Relaxed structures: In6Se7

Biaxial strain was applied to In6Se7 in the (100) plane. Positive strain is tensile. The atoms and the rest of the lattice relaxed, so that the only stress is the imposed one.

In6Se7 (P21/m), -0.75% biaxial strain in the (100) plane, relaxed in PBEsol (VASP):
{"group": "P2_1/m", "cell": {"a": 9.46, "b": 4.039, "c": 17.371, "beta": 100.41}, "sites": [["In", "2e", 0.0144, 0.75, 0.6068], ["In", "2e", 0.0619, 0.75, 0.1223], ["In", "2e", 0.1839, 0.25, 0.8111], ["In", "2e", 0.3263, 0.75, 0.4669], ["In", "2e", 0.3517, 0.25, 0.0466], ["In", "2e", 0.4636, 0.75, 0.2701], ["Se", "2e", 0.1235, 0.75, 0.3365], ["Se", "2e", 0.1624, 0.75, 0.9892], ["Se", "2e", 0.1688, 0.25, 0.5323], ["Se", "2e", 0.2408, 0.25, 0.1812], ["Se", "2e", 0.2494, 0.75, 0.7234], ["Se", "2e", 0.4479, 0.25, 0.906], ["Se", "2e", 0.469, 0.25, 0.4049]]}

In6Se7 (P21/m), -1.5% biaxial strain in the (100) plane, relaxed in PBEsol (VASP):
{"group": "P2_1/m", "cell": {"a": 9.518, "b": 4.008, "c": 17.24, "beta": 100.26}, "sites": [["In", "2e", 0.0134, 0.75, 0.6071], ["In", "2e", 0.0634, 0.75, 0.123], ["In", "2e", 0.1832, 0.25, 0.812], ["In", "2e", 0.3261, 0.75, 0.4668], ["In", "2e", 0.3519, 0.25, 0.0469], ["In", "2e", 0.4671, 0.75, 0.2693], ["Se", "2e", 0.1243, 0.75, 0.3356], ["Se", "2e", 0.1629, 0.75, 0.9887], ["Se", "2e", 0.1689, 0.25, 0.5327], ["Se", "2e", 0.2422, 0.25, 0.1824], ["Se", "2e", 0.2483, 0.75, 0.7229], ["Se", "2e", 0.4475, 0.25, 0.9054], ["Se", "2e", 0.4696, 0.25, 0.4044]]}

In6Se7 (P21/m), -2.25% biaxial strain in the (100) plane, relaxed in PBEsol (VASP):
{"group": "P2_1/m", "cell": {"a": 9.582, "b": 3.978, "c": 17.108, "beta": 100.12}, "sites": [["In", "2e", 0.0125, 0.75, 0.6074], ["In", "2e", 0.066, 0.75, 0.1243], ["In", "2e", 0.1822, 0.25, 0.8134], ["In", "2e", 0.3258, 0.75, 0.4667], ["In", "2e", 0.3523, 0.25, 0.0471], ["In", "2e", 0.4712, 0.75, 0.2688], ["Se", "2e", 0.1253, 0.75, 0.3348], ["Se", "2e", 0.1636, 0.75, 0.9885], ["Se", "2e", 0.1689, 0.25, 0.5331], ["Se", "2e", 0.2446, 0.25, 0.184], ["Se", "2e", 0.2468, 0.75, 0.7227], ["Se", "2e", 0.4467, 0.25, 0.9049], ["Se", "2e", 0.4702, 0.25, 0.404]]}

In6Se7 (P21/m), -2.25% biaxial strain in the (100) plane, other dimensions held, relaxed in PBEsol (VASP):
{"group": "P2_1/m", "cell": {"a": 9.399, "b": 3.978, "c": 17.109, "beta": 100.36}, "sites": [["In", "2e", 0.0141, 0.75, 0.6077], ["In", "2e", 0.0578, 0.75, 0.1194], ["In", "2e", 0.1823, 0.25, 0.809], ["In", "2e", 0.3258, 0.75, 0.4663], ["In", "2e", 0.3526, 0.25, 0.047], ["In", "2e", 0.4618, 0.75, 0.268], ["Se", "2e", 0.1232, 0.75, 0.333], ["Se", "2e", 0.1617, 0.75, 0.9855], ["Se", "2e", 0.1699, 0.25, 0.5328], ["Se", "2e", 0.2384, 0.25, 0.1816], ["Se", "2e", 0.2548, 0.75, 0.7214], ["Se", "2e", 0.4483, 0.25, 0.9045], ["Se", "2e", 0.4693, 0.25, 0.4032]]}
